Relaxed structures: BaTe

In BaTe, one Te atom in 16 was replaced by As or Br. All runs used one cell of 32 atoms, in which the atoms and the lattice relaxed.

BaTe (Pm-3m), relaxed in r2SCAN+D3(BJ) (our DFT code):
{"group": "Pm-3m", "cell": {"a": 4.211}, "sites": [["Ba", "1a", 0, 0, 0], ["Te", "1b", 0.5, 0.5, 0.5]]}

As substituting for Te in BaTe (Pm-3m), 1 in 16, spin-polarized, relaxed in r2SCAN (our DFT code):
{"group": "Fm-3m", "cell": {"a": 16.917}, "sites": [["As", "4a", 0, 0, 0], ["Ba", "32f", 0.1223, 0.1223, 0.1223], ["Ba", "32f", 0.1264, 0.1264, 0.3736], ["Te", "4b", 0, 0, 0.5], ["Te", "8c", 0.25, 0.25, 0.25], ["Te", "24d", 0, 0.25, 0.25], ["Te", "24e", 0, 0, 0.2501]]}

As substituting for Te in BaTe (Pm-3m), 1 in 16, spin-polarized, relaxed in PBEsol (our DFT code):
{"group": "Fm-3m", "cell": {"a": 16.588}, "sites": [["As", "4a", 0, 0, 0], ["Ba", "32f", 0.122, 0.122, 0.122], ["Ba", "32f", 0.1264, 0.1264, 0.3736], ["Te", "4b", 0, 0, 0.5], ["Te", "8c", 0.25, 0.25, 0.25], ["Te", "24d", 0, 0.25, 0.25], ["Te", "24e", 0, 0, 0.2507]]}

As substituting for Te in BaTe (Pm-3m), 1 in 16, spin-polarized, relaxed in r2SCAN+D3(BJ) (our DFT code):
{"group": "Fm-3m", "cell": {"a": 16.794}, "sites": [["As", "4a", 0, 0, 0], ["Ba", "32f", 0.1223, 0.1223, 0.1223], ["Ba", "32f", 0.1263, 0.1263, 0.3737], ["Te", "4b", 0, 0, 0.5], ["Te", "8c", 0.25, 0.25, 0.25], ["Te", "24d", 0, 0.25, 0.25], ["Te", "24e", 0, 0, 0.2502]]}

Br substituting for Te in BaTe (Pm-3m), 1 in 16, relaxed in r2SCAN (our DFT code):
{"group": "Fm-3m", "cell": {"a": 16.919}, "sites": [["Ba", "32f", 0.1249, 0.1249, 0.3751], ["Ba", "32f", 0.1271, 0.1271, 0.1271], ["Br", "4a", 0, 0, 0], ["Te", "4b", 0, 0, 0.5], ["Te", "8c", 0.25, 0.25, 0.25], ["Te", "24d", 0, 0.25, 0.25], ["Te", "24e", 0, 0, 0.2446]]}

Br substituting for Te in BaTe (Pm-3m), 1 in 16, relaxed in PBEsol (our DFT code):
{"group": "Fm-3m", "cell": {"a": 16.593}, "sites": [["Ba", "32f", 0.1248, 0.1248, 0.3752], ["Ba", "32f", 0.1271, 0.1271, 0.1271], ["Br", "4a", 0, 0, 0], ["Te", "4b", 0, 0, 0.5], ["Te", "8c", 0.25, 0.25, 0.25], ["Te", "24d", 0, 0.25, 0.25], ["Te", "24e", 0, 0, 0.2454]]}

Br substituting for Te in BaTe (Pm-3m), 1 in 16, relaxed in r2SCAN+D3(BJ) (our DFT code):
{"group": "Fm-3m", "cell": {"a": 16.796}, "sites": [["Ba", "32f", 0.1249, 0.1249, 0.3751], ["Ba", "32f", 0.1271, 0.1271, 0.1271], ["Br", "4a", 0, 0, 0], ["Te", "4b", 0, 0, 0.5], ["Te", "8c", 0.25, 0.25, 0.25], ["Te", "24d", 0, 0.25, 0.25], ["Te", "24e", 0, 0, 0.2449]]}

Br substituting for Te in BaTe (Pm-3m), 1 in 16, relaxed in HSE06 (VASP):
{"group": "Fm-3m", "cell": {"a": 16.828}, "sites": [["Ba", "32f", 0.1249, 0.1249, 0.3751], ["Ba", "32f", 0.1273, 0.1273, 0.1273], ["Br", "4a", 0, 0, 0], ["Te", "4b", 0, 0, 0.5], ["Te", "8c", 0.25, 0.25, 0.25], ["Te", "24d", 0, 0.25, 0.25], ["Te", "24e", 0, 0, 0.2449]]}
